Computed properties of Sc2ZnSiO6 (R3)

Sc2ZnSiO6 was modelled from Sc2ZnSnO6 (R3; itself made from BiFeO3 by substitution) by replacing Sn by Si.

Our DFT code relaxed the cell in r2SCAN, with our DFT code's soft PAW datasets, plane waves to 500 eV, Gaussian smearing of 0.02 eV. A copy was also relaxed with the hybrid HSE06 (VASP) and PBEsol (VASP).

Computing times, on virtual CPUs of a shared AMD EPYC server
Method | k-points | One run
r2SCAN (our DFT code) | 6×6×6 | 34 s on 1 CPU
PBEsol (VASP) | 6×6×6 | not given
r2SCAN+D3(BJ) (our DFT code) | 6×6×6 | 19 s on 1 CPU
DD-r2SCANH (VASP) | 3×3×3 | not given
HSE06 (VASP) | 3×3×3 | not given
RPA@r2SCAN (VASP) | n/a | not given
One run is the wall time to compute the 10-atom cell from scratch, at fixed geometry with those k-points, plus any analysis of its bands, orbitals and charges, which differs between methods. One run of DD-r2SCANH (VASP) leaves out the run for its permittivity. Semilocal runs correct the energies, forces and stresses of HSE06 (VASP) for a coarse k-mesh, and a single run's time leaves them out. The RPA's time for a cell covers about twenty starts of its program, on the primitive cell and several k-meshes, which count as one run.

The HSE06 k-mesh is coarse, which can put its gap about 0.05 eV off.

The crystal is trigonal (R3). Its primitive cell in extended XYZ format, in Å:
10
Lattice="-4.7279 2.5596 1.4778 -4.7279 0 -2.9556 -4.7279 -2.5596 1.4778" pbc="T T T"
O -6.324 -0.745 -1.74
O -6.324 1.88 0.225
O -6.324 -1.135 1.515
O -8.961 1.037 -1.465
O -8.961 0.75 1.631
O -8.961 -1.787 -0.165
Sc -3.224 0 0
Sc -10.05 0 0
Zn -6.517 0 0
Si -0.363 0 0

Sc has 6 O at 2.08 to 2.16 Å; Zn has 3 O at 1.90 Å; Si has 6 O at 1.75 to 1.88 Å.

Property | r2SCAN | HSE06 | PBEsol
Band gap (eV) | 4.60 | 5.76 | 3.92
Formation energy (eV/atom) | −3.058 | −2.982 | −2.912
Volume per atom (Å³) | 10.73 | 10.87 | 10.76
Mean static permittivity | 18.4 | n/a | 18.3
Bulk modulus (GPa) | n/a | n/a | 117
Harmonic-mean electron mass (m_e) | 0.570 | 0.527 | 0.544

In r2SCAN the gap is indirect; the valence edge is mainly O p. HLE16 in the program VASP disagrees on the harmonic-mean electron mass, giving 2.966 m_e. r2SCAN+D3(BJ) in our DFT code disagrees on the harmonic-mean electron mass, giving 2.134 m_e.

At 0 K, r2SCAN finds no imaginary vibration at the zone centre. The RPA's numerical error is about 5 meV per atom in a crystal with a clear gap and 15 in one without, or at times three times that, so it doesn't resolve smaller differences. In RPA@r2SCAN (VASP), at the r2SCAN geometry, this crystal's formation energy from the elements is −3.097 eV/atom.